Relaxed structures: WReS4

In a sheet of WReS4, every W atom was replaced by Nb, Mo or Sn. Each began in the structure of WReS4, and the atoms and the in-plane lattice relaxed within its symmetry.

A sheet of SnReS4, relaxed in PBE (Quantum ESPRESSO):
6
Lattice="3.3259 0 0 0 6.2973 0 0 0 16.3277" pbc="T T F"
S 1.663 5.504 6.591
S 0 1.92 6.683
Re 1.663 0.996 8.164
Sn 0 4.203 8.164
S 0 1.92 9.644
S 1.663 5.504 9.736
